Magnetic moments of BaNi5As3 (Cmcm)

The starting structure is that of EuNi5As3 (Cmcm), with Eu replaced by Ba.

Method
VASP relaxed the atoms and the lattice in PBE, with PBE PAW potentials (Ni_pv, As, Ba_sv_GW), a 520 eV cutoff, Gaussian smearing of 0.1 eV and 7×7×2 k-points along the computed cell's own vectors. The spins are collinear and spin–orbit coupling is left out, so no moment has an orbital part. An atom's moment is the part within a sphere round it, so the atoms' moments needn't add up to the cell's.

Computing times, on virtual CPUs of a shared Intel Xeon server
Method | k-points | Work | Runs | Total CPU time
PBE (VASP) | 7×7×2 | 1 cell of 18 atoms, relaxed | 4 | 7.8 h
A total includes any relaxation, mostly from another method's geometry, and further runs for band edges, spin states, other properties or references, whose cells and meshes can differ.

The PBE formation energy is against the pure elements, each relaxed by the same method, and has no fitted corrections. In a test on known compounds, such values lay typically 0.05 eV per atom from measured enthalpies, and over 0.18 in one case of ten. It doesn't show whether the crystal is stable against other compounds.

Structure
The crystal is orthorhombic, Cmcm (No. 63), with a = 3.806 Å, b = 12.331 Å, c = 12.083 Å. These and the sites are of the conventional cell, and the computed one has 18 atoms.

Element | Site | Position | Spin moment in PBE (μB)
Ni | 8f | 0, 0.6918, 0.0657 | 0.00
Ni | 4b | 0, 1/2, 0 | 0.00
Ni | 8f | 0, 0.0478, 0.1450 | 0.00
As | 8f | 0, 0.1212, 0.5362 | 0.00
As | 4c | 0, 0.6097, 1/4 | 0.00
Ba | 4c | 0, 0.3330, 1/4 | 0.00

Results
Net spin moment of the 18-atom cell: PBE gives 0.00 μB
Formation energy: PBE gives −0.511 eV/atom
Volume: PBE gives 15.75 Å³ per atom

In PBE the state given has no atom with a moment of 0.1 μB or more, and no gap or one of under 0.1 eV. Its spins started with sizes of 1.5 μB on Ni. The crystal was first relaxed from a start with parallel spins, and two other patterns of signs were then tried at that geometry. Both ended with much the same moments as the first. An order that wasn't tried may lie lower. The relaxation kept the symmetry of the atoms and their starting spins. Any distortions of under 0.02 Å were then averaged out.